Computed properties of Mn4FeRu3Ni4Sn4 (P-43m)

Mn4FeRu3Ni4Sn4 was modelled from MnRuNiGa (F-43m) by replacing 25% of the Ru by Fe in an ordered pattern, then replacing Ga by Sn.

Method
r2SCAN: meta-GGA DFT (our DFT code), gave the structure
HSE06: hybrid DFT (our DFT code), relaxed for itself
PBEsol: plane-wave DFT (our DFT code), relaxed for itself

Computing times, on virtual CPUs of a shared AMD EPYC server
Method | k-points | One run
r2SCAN (our DFT code) | 6×6×6 | 2.7 min on 2 CPUs
r2SCAN (VASP) | 6×6×6 | not given
PBEsol (our DFT code) | 6×6×6 | 2.2 min on 1 CPU
r2SCAN (our DFT code, second run) | 6×6×6 | 83 s on 2 CPUs
HSE06 (our DFT code) | 6×6×6 | 2.8 min on 16 CPUs
PBEsol+DMFT (w2dynamics) | 6×6×6 | not given
One run is the wall time to compute the 16-atom cell from scratch, at fixed geometry with those k-points, plus any analysis of its bands, orbitals and charges, which differs between methods. DMFT's k-points and times are for primitive cells, which can have fewer atoms, and one run covers its bands and all the iterations of its loop.

r2SCAN tends to overstate a metal's moments. The formation energy's elemental references include antiferromagnetic fcc Mn. HSE06 tends to make a metal's bands too wide and its moments too large, so a GGA is often nearer to measurement. The density of states is a broadened average over interpolated bands, and can be 20% or more from the value at the Fermi level itself. The spins were started parallel, and another order may lie lower.

Structure
The crystal is cubic (P-43m). Its primitive cell in extended XYZ format, in Å:
16
Lattice="3.5292 -2.4955 -4.3224 3.5292 4.991 0 3.5292 -2.4955 4.3224" pbc="T T T"
Mn 0.038 0 0
Mn 3.516 1.23 2.13
Mn 3.516 -2.459 0
Mn 3.516 1.23 -2.13
Ni 7.941 0 0
Ni 4.412 -1.248 -2.161
Ni 4.412 2.496 0
Ni 4.412 -1.248 2.161
Sn 5.246 0 0
Sn 1.781 -1.225 -2.122
Sn 1.781 2.45 0
Sn 1.781 -1.225 2.122
Fe 2.647 0 0
Ru 6.176 1.248 2.161
Ru 6.176 -2.496 0
Ru 6.176 1.248 -2.161

Stability
At 0 K, the machine-learned potential MACE-MPA-0 finds no imaginary vibration at the zone centre.

Properties
Property | Method and value
Formation energy (eV/atom) | r2SCAN gives −0.185, HSE06 gives −0.264, PBEsol gives −0.055
Spin moment per atom (μB) | r2SCAN gives 1.26, HSE06 gives 1.30, PBEsol gives 1.14
Volume per atom (Å³) | r2SCAN gives 14.28, HSE06 gives 14.46, PBEsol gives 13.88
Density of states within 0.4 eV of E_F (states/eV per atom) | r2SCAN gives 0.36, HSE06 gives 0.30, PBEsol gives 0.68

It has no band gap in r2SCAN. It has none in HSE06 either. Dynamical mean-field theory (PBEsol+DMFT in w2dynamics; U = 6.6 eV and J = 0.82 eV on Fe d; U = 6 eV and J = 0.76 eV on Mn d; U = 8.5 eV and J = 0.93 eV on Ni d; U = 4.7 eV and J = 0.62 eV on Ru d) describes the paramagnet at 600 K. Such results depend on U and J. The paramagnet is a bad metal, in which d electrons of Mn scatter too strongly to form quasiparticles, so it has no mass enhancement. It has unscreened d moments of up to 3.6 μB.